Relaxed structures: TiCu3

Superlattices of TiCu3 and TiAg3 were built with (100) interfaces. Each has n planes of Cu and then n of Ag, and n was varied. Each stands free: its atoms and lattice relaxed, so the two kinds of layer share one in-plane lattice. The two pure crystals are given unstrained, in the same structure.

Ti2Cu3Ag3 (Pmm2), 1 + 1 superlattice, relaxed in PBEsol (GPAW):
{"group": "Pmm2", "cell": {"a": 4.448, "b": 5.656, "c": 4.63}, "sites": [["Ag", "1c", 0.5, 0, 0.1764], ["Ag", "2h", 0.5, 0.2557, 0.6667], ["Cu", "1b", 0, 0.5, 0.8372], ["Cu", "2g", 0, 0.2664, 0.3266], ["Ti", "1a", 0, 0, 0.8379], ["Ti", "1d", 0.5, 0.5, 0.1619]]}

Ti2Cu3Ag3 (P21/m), 2 + 2 superlattice, relaxed in PBEsol (GPAW):
{"group": "P2_1/m", "cell": {"a": 4.644, "b": 5.63, "c": 8.908, "beta": 90.01}, "sites": [["Ag", "2e", 0.1679, 0.25, 0.3678], ["Ag", "4f", 0.3335, 0.0014, 0.6333], ["Cu", "2e", 0.1815, 0.25, 0.8841], ["Cu", "4f", 0.3311, 0.5021, 0.1165], ["Ti", "2e", 0.1585, 0.75, 0.8903], ["Ti", "2e", 0.1615, 0.75, 0.3567]]}

TiAg3 (Pmmn), relaxed in PBEsol (GPAW):
{"group": "Pmmn", "origin": 2, "cell": {"a": 4.676, "b": 5.803, "c": 4.823}, "sites": [["Ag", "2b", 0.25, 0.75, 0.1641], ["Ag", "4e", 0.25, 0.5003, 0.6673], ["Ti", "2a", 0.25, 0.25, 0.1603]]}
